Relaxed structures: ZrTi3O8

In ZrTi3O8, one O atom in 24 (site 2 of 3) was replaced by N, As or Br. All runs used one cell of 36 atoms, in which the atoms and the lattice relaxed.

As substituting for O (site 2 of 3) in ZrTi3O8 (C222), 1 in 24, spin-polarized, relaxed in PBE (VASP):
36
Lattice="0.0174 -7.9286 0.0495 -5.6685 1.9654 5.2582 -5.6633 2.0259 -5.2773" pbc="T T T"
O -5.467 -3.857 -4.882
O -5.584 -1.765 -3.44
Ti -5.618 -3.647 -3.078
O -7.45 -3.747 -2.772
As -5.592 1.882 -2.699
O -3.908 -3.669 -2.088
Ti -5.633 -0.424 -2.134
O -7.534 -0.191 -2.026
O -3.762 -0.174 -1.94
O -9.132 -3.979 -0.722
O -1.917 -4.059 -0.567
O -9.501 0.061 -0.624
O -1.903 0.151 -0.465
O -5.96 -3.771 -0.221
O -5.629 -0.314 -0.224
Zr -3.924 -3.975 0.043
Zr -7.646 0.008 0.192
Ti -3.671 -0.045 0.192
Ti -7.613 -3.939 0.446
O -3.907 -6.025 0.554
O -3.638 -1.968 0.648
O -7.658 2.028 0.731
O -7.842 -1.993 0.801
O -3.605 0.009 2.15
O -3.833 -3.952 2.199
O -7.558 0.028 2.33
O -7.721 -3.972 2.37
Ti -3.575 -6.018 2.521
Ti -3.759 -2.132 2.627
Ti -7.633 -1.828 2.727
Ti -7.583 2.051 2.715
O -5.662 -5.901 3.026
O -5.687 -1.96 3.004
Ti -5.702 -1.77 5.045
Zr -5.508 -5.938 5.081
O -5.711 -0.02 5.188

Br substituting for O (site 2 of 3) in ZrTi3O8 (C222), 1 in 24, spin-polarized, relaxed in PBE (VASP):
36
Lattice="0.0102 -8.0883 -0.0618 -5.7144 2.0678 5.0406 -5.7386 1.9925 -5.0372" pbc="T T T"
O -5.735 -4.053 -4.638
O -5.856 0.052 -4.527
O -5.978 -2.076 -3.189
Ti -5.717 -0.33 -2.683
Br -5.037 -6.036 -2.52
O -3.815 -0.422 -2.526
Ti -5.87 -3.749 -2.446
O -7.648 -4.107 -2.325
O -3.804 -3.625 -2.105
O -7.6 -0.041 -2.138
O -9.454 -4.041 -0.554
O -2.127 0.09 -0.553
O -1.879 -4.096 -0.544
O -5.866 -3.793 -0.503
O -5.554 -0.168 -0.546
O -9.589 0.057 -0.502
Zr -3.826 -3.991 0.023
Zr -7.565 0.037 -0.025
Ti -7.699 -4.031 0.171
Ti -3.849 -0.004 0.259
O -7.52 2.095 0.446
O -3.916 -6.068 0.489
O -7.709 -2.005 0.538
O -3.753 -1.968 0.574
O -7.761 -4.086 2.018
O -3.781 -4.018 2.144
O -7.408 0.028 2.1
O -3.843 0.019 2.115
Ti -3.788 -6.063 2.422
Ti -7.756 2.028 2.424
Ti -3.796 -2.107 2.499
Ti -7.678 -1.793 2.455
O -5.731 -6.017 2.86
O -5.722 -2.109 2.909
Ti -5.727 -2.199 4.869
Zr -5.785 2.08 4.92
